Crystal record: Nb6Ni16Si7 (Fm-3m)

The starting structure is Materials Project mp-3640.

VASP relaxed the atoms and the lattice in PBE, with PBE PAW potentials (Si, Ni_pv, Nb_pv), a 520 eV cutoff, Gaussian smearing of 0.1 eV and 4×4×4 k-points along the computed cell's own vectors. The spins are collinear and spin–orbit coupling is left out, so no moment has an orbital part. An atom's moment is the part within a sphere round it, so the atoms' moments needn't add up to the cell's.

Computing times, on virtual CPUs of a shared Intel Xeon server
Method | k-points | Work | Runs | Total CPU time
PBE (VASP) | 4×4×4 | 1 cell of 29 atoms, relaxed | 2 | 72 min
A total includes any relaxation, mostly from another method's geometry, and further runs for band edges, spin states, other properties or references, whose cells and meshes can differ.

The PBE formation energy is against the pure elements, each relaxed by the same method, and has no fitted corrections. In a test on known compounds, such values lay typically 0.05 eV per atom from measured enthalpies, and over 0.18 in one case of ten. It doesn't show whether the crystal is stable against other compounds.

The crystal is cubic (Fm-3m). Its 29-atom cell in extended XYZ format, in Å:
29
Lattice="0 5.628 5.628 5.628 0 5.628 5.628 5.628 0" pbc="T T T"
Si 5.628 5.628 5.628
Si 2.814 5.628 2.814
Si 2.814 0 2.814
Si 2.814 2.814 0
Si 0 2.814 2.814
Si 5.628 2.814 2.814
Si 2.814 2.814 5.628
Ni 3.735 3.735 1.893
Ni 1.893 3.735 3.735
Ni 1.893 1.893 1.893
Ni 9.363 7.521 7.521
Ni 9.363 9.363 9.363
Ni 7.521 7.521 9.363
Ni 3.735 1.893 3.735
Ni 4.316 6.94 4.316
Ni 6.94 6.94 4.316
Ni 4.316 6.94 6.94
Ni 4.316 4.316 4.316
Ni 6.94 4.316 4.316
Ni 6.94 6.94 6.94
Ni 4.316 4.316 6.94
Ni 6.94 4.316 6.94
Ni 7.521 9.363 7.521
Nb 5.628 5.628 8.97
Nb 5.628 8.97 5.628
Nb 5.628 2.286 5.628
Nb 2.286 5.628 5.628
Nb 8.97 5.628 5.628
Nb 5.628 5.628 2.286

Spin moments in μB, in the same order of atoms:
PBE: 0.00 0.00 0.00 0.00 0.00 0.00 0.00 0.00 0.00 0.00 0.00 0.00 0.00 0.00 0.00 0.00 0.00 0.00 0.00 0.00 0.00 0.00 0.00 0.00 0.00 0.00 0.00 0.00 0.00

Property | Method and value
Net spin moment of the 29-atom cell | PBE gives 0.00 μB
Formation energy | PBE gives −0.595 eV/atom
Volume | PBE gives 12.29 Å³ per atom

In PBE the state given has no atom with a moment of 0.1 μB or more, and no gap or one of under 0.1 eV. Its spins started with sizes of 1.5 μB on Ni. The crystal was relaxed from a start with parallel spins. No antiparallel start was tried, and one might keep its moments. The relaxation kept the symmetry of the atoms and their starting spins. Any distortions of under 0.02 Å were then averaged out.

The measured lattice constant a is 11.244 Å (Holman et al., 2007), while PBE gives 11.256 Å.